Relaxed structures: B5PAs2Sb2

In B5PAs2Sb2, every B atom was replaced by Al or Ga. Each began in the structure of B5PAs2Sb2, and the atoms and the lattice relaxed within its symmetry.

B5PAs2Sb2 (Imm2), relaxed in HSE06 (our DFT code):
{"group": "Imm2", "cell": {"a": 3.462, "b": 3.463, "c": 24.646}, "sites": [["As", "2b", 0, 0.5, 0.395], ["As", "2b", 0, 0.5, 0.6007], ["B", "2a", 0, 0, 0.1479], ["B", "2a", 0, 0, 0.3467], ["B", "2a", 0, 0, 0.5535], ["B", "2a", 0, 0, 0.7598], ["B", "2a", 0, 0, 0.9421], ["P", "2b", 0, 0.5, 0.8029], ["Sb", "2b", 0, 0.5, 0.2036], ["Sb", "2b", 0, 0.5, 0.9978]]}

B5PAs2Sb2 (Imm2), relaxed in optPBE-vdW (VASP):
{"group": "Imm2", "cell": {"a": 3.51, "b": 3.512, "c": 24.994}, "sites": [["As", "2a", 0, 0, 0.3948], ["As", "2a", 0, 0, 0.6008], ["B", "2b", 0, 0.5, 0.148], ["B", "2b", 0, 0.5, 0.3464], ["B", "2b", 0, 0.5, 0.5535], ["B", "2b", 0, 0.5, 0.7602], ["B", "2b", 0, 0.5, 0.9419], ["P", "2a", 0, 0, 0.8029], ["Sb", "2a", 0, 0, 0.2037], ["Sb", "2a", 0, 0, 0.9977]]}

B5PAs2Sb2 (Imm2), relaxed in HSE12s (our DFT code):
{"group": "Imm2", "cell": {"a": 3.458, "b": 3.459, "c": 24.615}, "sites": [["As", "2b", 0, 0.5, 0.395], ["As", "2b", 0, 0.5, 0.6007], ["B", "2a", 0, 0, 0.1479], ["B", "2a", 0, 0, 0.3468], ["B", "2a", 0, 0, 0.5535], ["B", "2a", 0, 0, 0.7598], ["B", "2a", 0, 0, 0.9421], ["P", "2b", 0, 0.5, 0.8028], ["Sb", "2b", 0, 0.5, 0.2035], ["Sb", "2b", 0, 0.5, 0.9978]]}

Al5PAs2Sb2 (Imm2), relaxed in HSE06 (our DFT code):
{"group": "Imm2", "cell": {"a": 4.124, "b": 4.125, "c": 29.17}, "sites": [["Al", "2a", 0, 0, 0.1485], ["Al", "2a", 0, 0, 0.3473], ["Al", "2a", 0, 0, 0.553], ["Al", "2a", 0, 0, 0.7591], ["Al", "2a", 0, 0, 0.9422], ["As", "2b", 0, 0.5, 0.3946], ["As", "2b", 0, 0.5, 0.6007], ["P", "2b", 0, 0.5, 0.8034], ["Sb", "2b", 0, 0.5, 0.2038], ["Sb", "2b", 0, 0.5, 0.9976]]}

Al5PAs2Sb2 (Imm2), relaxed in PBEsol (our DFT code):
{"group": "Imm2", "cell": {"a": 4.122, "b": 4.123, "c": 29.055}, "sites": [["Al", "2a", 0, 0, 0.1484], ["Al", "2a", 0, 0, 0.3472], ["Al", "2a", 0, 0, 0.553], ["Al", "2a", 0, 0, 0.7594], ["Al", "2a", 0, 0, 0.942], ["As", "2b", 0, 0.5, 0.3944], ["As", "2b", 0, 0.5, 0.6007], ["P", "2b", 0, 0.5, 0.8035], ["Sb", "2b", 0, 0.5, 0.2039], ["Sb", "2b", 0, 0.5, 0.9975]]}

Al5PAs2Sb2 (Imm2), relaxed in HSE12s (our DFT code):
{"group": "Imm2", "cell": {"a": 4.12, "b": 4.121, "c": 29.138}, "sites": [["Al", "2a", 0, 0, 0.1484], ["Al", "2a", 0, 0, 0.3473], ["Al", "2a", 0, 0, 0.553], ["Al", "2a", 0, 0, 0.7591], ["Al", "2a", 0, 0, 0.9422], ["As", "2b", 0, 0.5, 0.3946], ["As", "2b", 0, 0.5, 0.6007], ["P", "2b", 0, 0.5, 0.8033], ["Sb", "2b", 0, 0.5, 0.2037], ["Sb", "2b", 0, 0.5, 0.9976]]}

Ga5PAs2Sb2 (Imm2), relaxed in HSE06 (our DFT code):
{"group": "Imm2", "cell": {"a": 4.115, "b": 4.116, "c": 29.143}, "sites": [["As", "2b", 0, 0.5, 0.3951], ["As", "2b", 0, 0.5, 0.6007], ["Ga", "2a", 0, 0, 0.1486], ["Ga", "2a", 0, 0, 0.3474], ["Ga", "2a", 0, 0, 0.5527], ["Ga", "2a", 0, 0, 0.7584], ["Ga", "2a", 0, 0, 0.9429], ["P", "2b", 0, 0.5, 0.803], ["Sb", "2b", 0, 0.5, 0.2035], ["Sb", "2b", 0, 0.5, 0.9978]]}

Ga5PAs2Sb2 (Imm2), relaxed in PBEsol (our DFT code):
{"group": "Imm2", "cell": {"a": 4.104, "b": 4.105, "c": 28.913}, "sites": [["As", "2b", 0, 0.5, 0.3949], ["As", "2b", 0, 0.5, 0.6007], ["Ga", "2a", 0, 0, 0.1486], ["Ga", "2a", 0, 0, 0.3473], ["Ga", "2a", 0, 0, 0.5528], ["Ga", "2a", 0, 0, 0.7587], ["Ga", "2a", 0, 0, 0.9427], ["P", "2b", 0, 0.5, 0.803], ["Sb", "2b", 0, 0.5, 0.2036], ["Sb", "2b", 0, 0.5, 0.9977]]}

Ga5PAs2Sb2 (Imm2), relaxed in r2SCAN (our DFT code):
{"group": "Imm2", "cell": {"a": 4.112, "b": 4.113, "c": 29.021}, "sites": [["As", "2a", 0, 0, 0.395], ["As", "2a", 0, 0, 0.6007], ["Ga", "2b", 0, 0.5, 0.1486], ["Ga", "2b", 0, 0.5, 0.3474], ["Ga", "2b", 0, 0.5, 0.5528], ["Ga", "2b", 0, 0.5, 0.7585], ["Ga", "2b", 0, 0.5, 0.9428], ["P", "2a", 0, 0, 0.803], ["Sb", "2a", 0, 0, 0.2035], ["Sb", "2a", 0, 0, 0.9978]]}

Ga5PAs2Sb2 (Imm2), relaxed in optPBE-vdW (VASP):
{"group": "Imm2", "cell": {"a": 4.188, "b": 4.188, "c": 29.522}, "sites": [["As", "2a", 0, 0, 0.3949], ["As", "2a", 0, 0, 0.6007], ["Ga", "2b", 0, 0.5, 0.1488], ["Ga", "2b", 0, 0.5, 0.3472], ["Ga", "2b", 0, 0.5, 0.5527], ["Ga", "2b", 0, 0.5, 0.7586], ["Ga", "2b", 0, 0.5, 0.9428], ["P", "2a", 0, 0, 0.803], ["Sb", "2a", 0, 0, 0.2036], ["Sb", "2a", 0, 0, 0.9977]]}

Ga5PAs2Sb2 (Imm2), relaxed in HSE12s (our DFT code):
{"group": "Imm2", "cell": {"a": 4.112, "b": 4.113, "c": 29.112}, "sites": [["As", "2b", 0, 0.5, 0.3951], ["As", "2b", 0, 0.5, 0.6007], ["Ga", "2a", 0, 0, 0.1486], ["Ga", "2a", 0, 0, 0.3474], ["Ga", "2a", 0, 0, 0.5527], ["Ga", "2a", 0, 0, 0.7584], ["Ga", "2a", 0, 0, 0.9429], ["P", "2b", 0, 0.5, 0.803], ["Sb", "2b", 0, 0.5, 0.2034], ["Sb", "2b", 0, 0.5, 0.9978]]}
